Crystal record: K2SrOsO6 (Fm-3m)

The starting structure is a calculated one from the Open Quantum Materials Database.

VASP relaxed the cell in PBEsol, with PBE PAW potentials (O, K_sv, Sr_sv, Os), a 520 eV cutoff, Gaussian smearing of 0.02 eV. A copy was also relaxed with the hybrid HSE06 (VASP) and the machine-learned potential MACE-MPA-0.

Computing times, on virtual CPUs of a shared Intel Xeon server
Method | k-points | One run
PBEsol (VASP) | 6×6×6 | 72 s on 1 CPU
r2SCAN (VASP) | 6×6×6 | 3.1 min on 1 CPU
DD-RSH-CAM (VASP) | 3×3×3 | 21 min on 1 CPU
HSE06 (VASP) | 3×3×3 | 3 min on 16 CPUs
MACE-MPA-0 | n/a | under 1 s on 1 CPU
One run is the wall time to compute the 10-atom cell from scratch, at fixed geometry with those k-points, plus any analysis of its bands, orbitals and charges, which differs between methods. One run of DD-RSH-CAM (VASP) leaves out the run for its permittivity. Semilocal runs correct the energies, forces and stresses of HSE06 (VASP) for a coarse k-mesh, and a single run's time leaves them out.

Spin-orbit coupling is left out of the properties listed below, though the crystal holds Os. The HSE06 k-mesh is coarse, which can put its gap about 0.05 eV off.

Property | PBEsol | HSE06 | MACE-MPA-0
Band gap (eV) | 0.91 | 2.07 | n/a
Formation energy (eV/atom) | −1.719 | −1.536 | −1.824
Volume per atom (Å³) | 15.66 | 15.81 | 16.39
Bulk modulus (GPa) | 81 | n/a | 74
Harmonic-mean electron mass (m_e) | 0.789 | 0.851 | n/a
Shear modulus (GPa) | 33 | n/a | 27

In PBEsol the gap is nearly direct; the valence edge is mainly O p; the conduction edge is mainly Os d and O p. In Quantum ESPRESSO, PBEsol gives a band gap of 1.00 eV. The hybrid DD-RSH-CAM in the program VASP disagrees on the band gap, giving 2.82 eV.

At 0 K, PBEsol finds it unstable, with imaginary vibration at the zone centre (down to 67i cm⁻¹).

data_K2SrOsO6
_symmetry_space_group_name_H-M 'Fm-3m'
_symmetry_Int_Tables_number 225
_cell_length_a 8.556
_cell_length_b 8.556
_cell_length_c 8.556
_cell_angle_alpha 90
_cell_angle_beta 90
_cell_angle_gamma 90
loop_
_atom_site_label
_atom_site_fract_x
_atom_site_fract_y
_atom_site_fract_z
O1 0 0 0.2828
K1 0.25 0.25 0.25
Sr1 0 0 0
Os1 0 0 0.5

Sr has 6 O at 2.42 Å; Os has 6 O at 1.86 Å.